Relaxed structures: Cd2Ta2O7

In Cd2Ta2O7, every Ta atom was replaced by V, Nb or Sb. Each began in the structure of Cd2Ta2O7, and the atoms and the lattice relaxed within its symmetry.

Cd2V2O7 (Fd-3m), held on the lattice of Cd2Ta2O7, relaxed in PBEsol (VASP):
{"group": "Fd-3m", "origin": 2, "cell": {"a": 10.394}, "sites": [["Cd", "16c", 0, 0, 0], ["O", "8a", 0.125, 0.125, 0.125], ["O", "48f", 0.0566, 0.375, 0.875], ["V", "16d", 0, 0, 0.5]]}
